Relaxed structures: LiNbO3

Hydrostatic pressure was applied to LiNbO3. The atoms and the lattice relaxed at each pressure.

LiNbO3 (R-3c), at 5 GPa, relaxed in PBE (Quantum ESPRESSO):
{"group": "R-3c", "cell": {"a": 5.168, "c": 13.645}, "sites": [["Li", "6a", 0, 0, 0.25], ["Nb", "6b", 0, 0, 0], ["O", "18e", 0, 0.3752, 0.75]]}

LiNbO3 (R-3c), at 10 GPa, relaxed in PBE (Quantum ESPRESSO):
{"group": "R-3c", "cell": {"a": 5.122, "c": 13.51}, "sites": [["Li", "6a", 0, 0, 0.25], ["Nb", "6b", 0, 0, 0], ["O", "18e", 0, 0.3709, 0.25]]}

LiNbO3 (R-3c), at 20 GPa, relaxed in PBE (Quantum ESPRESSO):
{"group": "R-3c", "cell": {"a": 5.051, "c": 13.259}, "sites": [["Li", "6a", 0, 0, 0.25], ["Nb", "6b", 0, 0, 0], ["O", "18e", 0, 0.3645, 0.25]]}
